Relaxed structures: MgCdSc3Ag

Biaxial strain was applied to MgCdSc3Ag in the (110) plane. Positive strain is tensile. Indices refer to the conventional cell of the ordered crystal (I4/mmm). On the tetragonal axes of the simpler crystal in which Cd and Mg aren't told apart, (110) is of the type {100}. The atoms and the rest of the lattice relaxed, so that the only stress is the imposed one.

MgCdSc3Ag (I4/mmm), -2% biaxial strain in the (110) plane, relaxed in r2SCAN:
{"group": "Fmmm", "cell": {"a": 6.808, "b": 7.117, "c": 20.951}, "sites": [["Ag", "4a", 0, 0, 0], ["Ag", "4b", 0, 0, 0.5], ["Cd", "8i", 0, 0, 0.3333], ["Mg", "8i", 0, 0, 0.1646], ["Sc", "8f", 0.25, 0.25, 0.25], ["Sc", "16j", 0.25, 0.25, 0.078]]}

MgCdSc3Ag (I4/mmm), -2% biaxial strain in the (110) plane, relaxed in PBEsol:
{"group": "Fmmm", "cell": {"a": 6.735, "b": 7.051, "c": 20.764}, "sites": [["Ag", "4a", 0, 0, 0], ["Ag", "4b", 0, 0, 0.5], ["Cd", "8i", 0, 0, 0.3335], ["Mg", "8i", 0, 0, 0.1646], ["Sc", "8f", 0.25, 0.25, 0.25], ["Sc", "16j", 0.25, 0.25, 0.078]]}

MgCdSc3Ag (I4/mmm), -2% biaxial strain in the (110) plane, relaxed in HSE06:
{"group": "Fmmm", "cell": {"a": 6.827, "b": 7.124, "c": 21.014}, "sites": [["Ag", "4a", 0, 0, 0], ["Ag", "4b", 0, 0, 0.5], ["Cd", "8i", 0, 0, 0.3332], ["Mg", "8i", 0, 0, 0.1647], ["Sc", "8f", 0.25, 0.25, 0.25], ["Sc", "16j", 0.25, 0.25, 0.0782]]}

MgCdSc3Ag (I4/mmm), -1% biaxial strain in the (110) plane, relaxed in r2SCAN:
{"group": "Fmmm", "cell": {"a": 6.877, "b": 7.023, "c": 21.165}, "sites": [["Ag", "4a", 0, 0, 0], ["Ag", "4b", 0, 0, 0.5], ["Cd", "8i", 0, 0, 0.3334], ["Mg", "8i", 0, 0, 0.1645], ["Sc", "8f", 0.25, 0.25, 0.25], ["Sc", "16j", 0.25, 0.25, 0.0778]]}

MgCdSc3Ag (I4/mmm), -1% biaxial strain in the (110) plane, relaxed in PBEsol:
{"group": "Fmmm", "cell": {"a": 6.804, "b": 6.954, "c": 20.976}, "sites": [["Ag", "4a", 0, 0, 0], ["Ag", "4b", 0, 0, 0.5], ["Cd", "8i", 0, 0, 0.3336], ["Mg", "8i", 0, 0, 0.1645], ["Sc", "8f", 0.25, 0.25, 0.25], ["Sc", "16j", 0.25, 0.25, 0.0779]]}

MgCdSc3Ag (I4/mmm), -1% biaxial strain in the (110) plane, relaxed in HSE06:
{"group": "Fmmm", "cell": {"a": 6.897, "b": 7.036, "c": 21.229}, "sites": [["Ag", "4a", 0, 0, 0], ["Ag", "4b", 0, 0, 0.5], ["Cd", "8i", 0, 0, 0.3333], ["Mg", "8i", 0, 0, 0.1646], ["Sc", "8f", 0.25, 0.25, 0.25], ["Sc", "16j", 0.25, 0.25, 0.0781]]}

MgCdSc3Ag (I4/mmm), +1% biaxial strain in the (110) plane, relaxed in r2SCAN:
{"group": "Fmmm", "cell": {"a": 6.88, "b": 7.016, "c": 21.593}, "sites": [["Ag", "4a", 0, 0, 0], ["Ag", "4b", 0, 0, 0.5], ["Cd", "8i", 0, 0, 0.1662], ["Mg", "8i", 0, 0, 0.3357], ["Sc", "8f", 0.25, 0.25, 0.25], ["Sc", "16j", 0.25, 0.25, 0.0773]]}

MgCdSc3Ag (I4/mmm), +1% biaxial strain in the (110) plane, relaxed in PBEsol:
{"group": "Fmmm", "cell": {"a": 6.802, "b": 6.942, "c": 21.4}, "sites": [["Ag", "4a", 0, 0, 0], ["Ag", "4b", 0, 0, 0.5], ["Cd", "8i", 0, 0, 0.1661], ["Mg", "8i", 0, 0, 0.3357], ["Sc", "8f", 0.25, 0.25, 0.25], ["Sc", "16j", 0.25, 0.25, 0.0773]]}

MgCdSc3Ag (I4/mmm), +1% biaxial strain in the (110) plane, relaxed in HSE06:
{"group": "Fmmm", "cell": {"a": 6.906, "b": 7.036, "c": 21.658}, "sites": [["Ag", "4a", 0, 0, 0], ["Ag", "4b", 0, 0, 0.5], ["Cd", "8i", 0, 0, 0.3337], ["Mg", "8i", 0, 0, 0.1644], ["Sc", "8f", 0.25, 0.25, 0.25], ["Sc", "16j", 0.25, 0.25, 0.0776]]}

MgCdSc3Ag (I4/mmm), +2% biaxial strain in the (110) plane, relaxed in r2SCAN:
{"group": "Fmmm", "cell": {"a": 6.816, "b": 7.086, "c": 21.807}, "sites": [["Ag", "4a", 0, 0, 0], ["Ag", "4b", 0, 0, 0.5], ["Cd", "8i", 0, 0, 0.1659], ["Mg", "8i", 0, 0, 0.3359], ["Sc", "8f", 0.25, 0.25, 0.25], ["Sc", "16j", 0.25, 0.25, 0.077]]}

MgCdSc3Ag (I4/mmm), +2% biaxial strain in the (110) plane, relaxed in PBEsol:
{"group": "Fmmm", "cell": {"a": 6.732, "b": 7.01, "c": 21.612}, "sites": [["Ag", "4a", 0, 0, 0], ["Ag", "4b", 0, 0, 0.5], ["Cd", "8i", 0, 0, 0.3341], ["Mg", "8i", 0, 0, 0.1641], ["Sc", "8f", 0.25, 0.25, 0.25], ["Sc", "16j", 0.25, 0.25, 0.077]]}

MgCdSc3Ag (I4/mmm), +2% biaxial strain in the (110) plane, relaxed in HSE06:
{"group": "Fmmm", "cell": {"a": 6.846, "b": 7.106, "c": 21.872}, "sites": [["Ag", "4a", 0, 0, 0], ["Ag", "4b", 0, 0, 0.5], ["Cd", "8i", 0, 0, 0.166], ["Mg", "8i", 0, 0, 0.3359], ["Sc", "8f", 0.25, 0.25, 0.25], ["Sc", "16j", 0.25, 0.25, 0.0772]]}

MgCdSc3Ag (I4/mmm), +2% biaxial strain in the (110) plane, other dimensions held, relaxed in r2SCAN:
{"group": "Fmmm", "cell": {"a": 6.947, "b": 7.086, "c": 21.807}, "sites": [["Ag", "4a", 0, 0, 0], ["Ag", "4b", 0, 0, 0.5], ["Cd", "8i", 0, 0, 0.334], ["Mg", "8i", 0, 0, 0.1641], ["Sc", "8f", 0.25, 0.25, 0.25], ["Sc", "16j", 0.25, 0.25, 0.0769]]}

MgCdSc3Ag (I4/mmm), +2% biaxial strain in the (110) plane, other dimensions held, relaxed in PBEsol:
{"group": "Fmmm", "cell": {"a": 6.873, "b": 7.01, "c": 21.612}, "sites": [["Ag", "4a", 0, 0, 0], ["Ag", "4b", 0, 0, 0.5], ["Cd", "8i", 0, 0, 0.166], ["Mg", "8i", 0, 0, 0.336], ["Sc", "8f", 0.25, 0.25, 0.25], ["Sc", "16j", 0.25, 0.25, 0.0769]]}

MgCdSc3Ag (I4/mmm), +2% biaxial strain in the (110) plane, other dimensions held, relaxed in HSE06:
{"group": "Fmmm", "cell": {"a": 6.967, "b": 7.106, "c": 21.872}, "sites": [["Ag", "4a", 0, 0, 0], ["Ag", "4b", 0, 0, 0.5], ["Cd", "8i", 0, 0, 0.3339], ["Mg", "8i", 0, 0, 0.1642], ["Sc", "8f", 0.25, 0.25, 0.25], ["Sc", "16j", 0.25, 0.25, 0.0773]]}
